MgLu3Rh3Zn2 (Amm2)

MgLu3Rh3Zn2 was built from MgY3Rh3Zn2 (Amm2) by replacing Y by Lu.

How was it computed?
The geometry is from r2SCAN (VASP, 500 eV cutoff) under symmetry constraints. Single-point runs followed with the hybrid HSE06 (VASP). Values from PBEsol (VASP) and the machine-learned potential PET-MAD-S 1.6 follow a separate relaxation.

Computing times, on virtual CPUs of a shared Intel Xeon server
Method | k-points | One run
r2SCAN (VASP) | 8×5×5 | not given
r2SCAN (GPAW) | 8×5×5 | 9.2 min on 8 CPUs
PBEsol (VASP) | 8×5×5 | not given
SCAN+rVV10 (VASP) | 8×5×5 | not given
HSE06 (VASP) | 8×6×6 | not given
PET-MAD-S 1.6 | n/a | under 1 s on 1 CPU
One run is the wall time to compute the 9-atom cell from scratch, at fixed geometry with those k-points, plus any analysis of its bands, orbitals and charges, which differs between methods. HSE06 (VASP) takes its exact exchange from every second k-point along each axis.

HSE06 tends to make a metal's bands too wide and its moments too large, so a GGA is often nearer to measurement. The density of states is a broadened average over interpolated bands, and can be 20% or more from the value at the Fermi level itself.

Where are the atoms?
The crystal is orthorhombic (Amm2). Its primitive cell in JSON:
{"lattice_angstrom": [[3.847, 0.0, 0.0], [0.0, 6.1281, 3.5265], [0.0, -6.1281, 3.5265]], "species": ["Mg", "Zn", "Zn", "Lu", "Lu", "Lu", "Rh", "Rh", "Rh"], "fractional": [[0.5, 0.6412, 0.6412], [0.5, 0.4055, 0.1519], [0.5, 0.1519, 0.4055], [0.0, 0.0036, 0.0036], [0.0, 0.8101, 0.3919], [0.0, 0.3919, 0.8101], [0.0, 0.3901, 0.3901], [0.5, 0.065, 0.734], [0.5, 0.734, 0.065]]}

What is known of its stability?
At 0 K, PET-MAD-S 1.6 finds no imaginary vibration in a supercell of 18 atoms.

What does the calculation predict?
Property | r2SCAN | HSE06 | PBEsol | PET-MAD-S 1.6
Formation energy (eV/atom) | −0.735 | n/a | −0.655 | −0.745
Volume per atom (Å³) | 18.47 | n/a | 18.09 | 18.29
Bulk modulus (GPa) | n/a | n/a | n/a | 104
Density of states at E_F (states/eV per atom) | 0.47 | 0.38 | 0.50 | n/a

It has no band gap in r2SCAN. It has none in HSE06 either.